Computed properties of Ti4Ag3Hg (I4/mmm)

Ti4Ag3Hg was derived from TiHg (P4/mmm) by replacing 75% of the Hg by Cu in an ordered pattern, then replacing Cu by Ag.

Structure relaxed by r2SCAN in a DFT program. Relaxed separately: the hybrid HSE06, PBEsol and the machine-learned potential MACE-MPA-0.

Computing times, on virtual CPUs of a shared AMD EPYC server
Method | k-points | One run
r2SCAN | 9×9×9 | 61 s on 1 CPU
PBEsol | 9×9×9 | 41 s on 1 CPU
r2SCAN (second run) | 9×9×9 | 38 s on 1 CPU
HSE06 | 7×7×7 | 48 s on 8 CPUs
MACE-MPA-0 | n/a | under 1 s on 1 CPU
One run is the wall time to compute the 8-atom cell from scratch, at fixed geometry with those k-points, plus any analysis of its bands, orbitals and charges, which differs between methods.

HSE06 tends to make a metal's bands too wide and its moments too large, so a GGA is often nearer to measurement. The density of states is a broadened average over interpolated bands, and can be 20% or more from the value at the Fermi level itself.

The crystal is tetragonal (I4/mmm). Its primitive cell in fractional coordinates:
a, b, c = 5.844, 5.844, 5.844 Å; α, β, γ = 121.7°, 87.08°, 121.7°
Ti 0 0 0
Ti 0 0.5 0.5
Ti 0.5 0 0.5
Ti 0.5 0.5 0
Ag 0.5 0 0
Ag 0.5 0.5 0.5
Ag 0 0 0.5
Hg 0 0.5 0

At 0 K, r2SCAN finds no imaginary vibration at the zone centre. In r2SCAN it is unstable against its elements.

Property | r2SCAN | HSE06 | PBEsol | MACE-MPA-0
Formation energy (eV/atom) | 0.074 | 0.146 | −0.001 | 0.064
Volume per atom (Å³) | 17.17 | 17.29 | 16.68 | 17.53
Bulk modulus (GPa) | n/a | n/a | 128 | 112
Density of states at E_F (states/eV per atom) | 1.18 | 0.96 | 1.19 | n/a
Shear modulus (GPa) | n/a | n/a | 43 | 38
Debye temperature from elasticity (K) | n/a | n/a | 288 | 271
Highest phonon at Γ (cm⁻¹) | 259 | 257 | 258 | 211

It has no band gap in r2SCAN, and the states at the Fermi level are mainly Ti d. It has none in HSE06 either.